BaCaFeNbO6 (F-43m)

BaCaFeNbO6 was derived from SrCaFeNbO6 (F-43m) by replacing Sr by Ba.

Structure relaxed by PBE in the program VASP. Also run on that structure: r2SCAN (VASP) and revPBE (Quantum ESPRESSO). Relaxed separately: the machine-learned potential MACE-MPA-0.

Computing times, on virtual CPUs of a shared server
Method | k-points | One run
PBE (VASP) | 7×7×7 | not given
revPBE (Quantum ESPRESSO) | 7×7×7 | 2.9 min on 2 CPUs
r2SCAN (VASP) | 7×7×7 | not given
MACE-MPA-0 | n/a | under 1 s on 1 CPU
One run is the wall time to compute the 10-atom cell from scratch, at fixed geometry with those k-points, plus any analysis of its bands, orbitals and charges, which differs between methods.

A machine-learned potential finds that this structure, once disturbed, distorts and gains at least 22 meV per atom. The density of states is a broadened average over interpolated bands, and can be 20% or more from the value at the Fermi level itself. The spins were started parallel, and another order may lie lower.

The crystal is cubic (F-43m). Its primitive cell in extended XYZ format, in Å:
10
Lattice="0 4.0252 4.0252 4.0252 0 4.0252 4.0252 4.0252 0" pbc="T T T"
O 2.033 4.025 4.025
O 6.018 4.025 4.025
O 4.025 2.033 4.025
O 4.025 6.018 4.025
O 4.025 4.025 2.033
O 4.025 4.025 6.018
Ca 2.013 2.013 2.013
Fe 0 0 0
Ba 6.038 6.038 6.038
Nb 4.025 4.025 4.025

Property | Method and value
Band gap (eV) | PBE gives 0.00, r2SCAN gives 0.94, revPBE gives 0.17
Formation energy (eV/atom) | PBE gives −2.485
Spin moment per atom (μB) | PBE gives 0.49, r2SCAN gives 0.50, revPBE gives 0.50
Volume per atom (Å³) | PBE gives 13.04, MACE-MPA-0 gives 13.24
Density of states at E_F (states/eV per atom) | PBE gives 0.12

It has no band gap in PBE, and the states at the Fermi level are mainly Fe d and O p.

At 0 K, MACE-MPA-0 finds it unstable, with imaginary vibration at the zone centre (down to 172i cm⁻¹).